Magnetic moments of NaNiRhF6 (P42nm)

The starting structure is that of LiZnRhF6 (P42nm), with Zn replaced by Ni, and Li replaced by Na.

Method
VASP relaxed the atoms and the lattice in PBE+U, with PBE PAW potentials (F, Na_pv, Ni_pv, Rh_pv), a 520 eV cutoff, Gaussian smearing of 0.05 eV, U = 6.2 eV on Ni d and 5×5×3 k-points along the computed cell's own vectors. r2SCAN was run once at that geometry, with no U, from the same starting spins. The spins are collinear and spin–orbit coupling is left out, so no moment has an orbital part. An atom's moment is the part within a sphere round it, so the atoms' moments needn't add up to the cell's. In a test, such moments on V to Ni lay typically 0.2 to 0.4 μB from measured ordered moments. In a test, a search of spin orders like the one below ended with antiparallel spins for three in four known antiferromagnets, and with parallel ones for seven in eight ferromagnets.

Computing times, on virtual CPUs of a shared Intel Xeon server
Method | k-points | Work | Runs | Total CPU time
PBE+U (VASP) | 5×5×3 | 1 cell of 18 atoms, relaxed | 3 | 28 min
r2SCAN (VASP) | 5×5×3 | 1 cell of 18 atoms, fixed geometry | 1 | 43 min
A total includes any relaxation, mostly from another method's geometry, and further runs for band edges, spin states, other properties or references, whose cells and meshes can differ.

The PBE+U formation energy is against the pure elements, each relaxed by the same method but with no U on Ni. It includes the fitted corrections of Wang et al. (2021) that the Materials Project uses: −0.462 eV for each F and −2.541 eV for each Ni. In a test on known compounds, such values lay typically 0.05 eV per atom from measured enthalpies, and over 0.18 in one case of ten. It doesn't show whether the crystal is stable against other compounds.

Structure
The crystal is tetragonal, P42nm (No. 102), with a = 4.860 Å, c = 9.615 Å. These and the sites are of the conventional cell, and the computed one has 18 atoms.

Element | Site | Position | Spin moment in PBE+U (μB) | Spin moment in r2SCAN (μB)
F | 4c | 0.1799, 0.8201, 0.4967 | 0.02 | 0.03
F | 4c | 0.2025, 0.7975, 0.1798 | 0.02 | 0.02
F | 4c | 0.2924, 0.2924, 0.3231 | 0.02 | 0.03
Na | 2a | 0, 0, 0.9996 | 0.00 | 0.00
Ni | 2a | 0, 0, 0.6691 | 1.84 | 1.76
Rh | 2a | 0, 0, 0.3321 | 0.03 | 0.04

Results
Net spin moment of the 18-atom cell: PBE+U gives 4.00 μB, r2SCAN gives 4.00 μB
Formation energy: PBE+U gives −2.296 eV/atom
Volume: PBE+U gives 12.61 Å³ per atom

In PBE+U the state given has parallel spins, and a gap at the computed k-points. Its spins started with sizes of 3 μB on Ni and 1 μB on Rh. The crystal was first relaxed from a start with parallel spins, and one other pattern of signs was then tried at that geometry. The first state is the one given. The other had antiparallel spins that cancel, and lay within 1 meV per atom of Ni of it, above or below. So small a difference leaves the true order open. The relaxation kept the symmetry of the atoms and their starting spins. Any distortions of under 0.02 Å were then averaged out.